Crystal record: CaMgTl2Al (I-4m2)

This crystal was derived from CaMgGa2Al (I-4m2) by replacing Ga by Tl.

Method
VASP relaxed the cell in r2SCAN, with PBE PAW potentials (Mg, Al, Ca_sv, Tl_d), a 450 eV cutoff, Gaussian smearing of 0.1 eV. A copy was also relaxed with the machine-learned potential MACE-MPA-0 and optPBE-vdW (VASP).

Computing times, on virtual CPUs of a shared Intel Xeon server
Method | k-points | One run
r2SCAN (VASP) | 9×9×9 | not given
r2SCAN (GPAW) | 9×9×9 | 6.7 min on 8 CPUs
optPBE-vdW (VASP) | 9×9×9 | not given
rSCAN (GPAW) | 9×9×9 | 8.6 min on 6 CPUs
HSE06 (VASP) | 8×8×8 | not given
MACE-MPA-0 | n/a | under 1 s on 1 CPU
One run is the wall time to compute the 5-atom cell from scratch, at fixed geometry with those k-points, plus any analysis of its bands, orbitals and charges, which differs between methods. HSE06 (VASP) takes its exact exchange from every second k-point along each axis.

optPBE-vdW is a nonlocal van der Waals functional whose exchange was fitted to molecular dimers. The density of states is a broadened average over interpolated bands, and can be 20% or more from the value at the Fermi level itself.

Properties
Property | r2SCAN | MACE-MPA-0 | optPBE-vdW
Formation energy (eV/atom) | −0.188 | −0.108 | −0.116
Volume per atom (Å³) | 25.46 | 26.79 | 26.46
Bulk modulus (GPa) | n/a | 37 | n/a
Density of states at E_F (states/eV per atom) | 0.24 | n/a | 0.30
Highest phonon at Γ (cm⁻¹) | n/a | 205 | n/a

It has no band gap in r2SCAN. It has none in HSE06 either.

Stability
At 0 K, local-orbital optB88-vdW in the program SIESTA finds no imaginary vibration at the zone centre.

Structure
The crystal is tetragonal, I-4m2 (No. 119), with a = 4.486 Å, c = 12.648 Å. Its sites are Mg 2c (0, 1/2, 1/4); Al 2d (1/2, 0, 1/4); Ca 2a (0, 0, 0); Tl 4e (0, 0, 0.3861).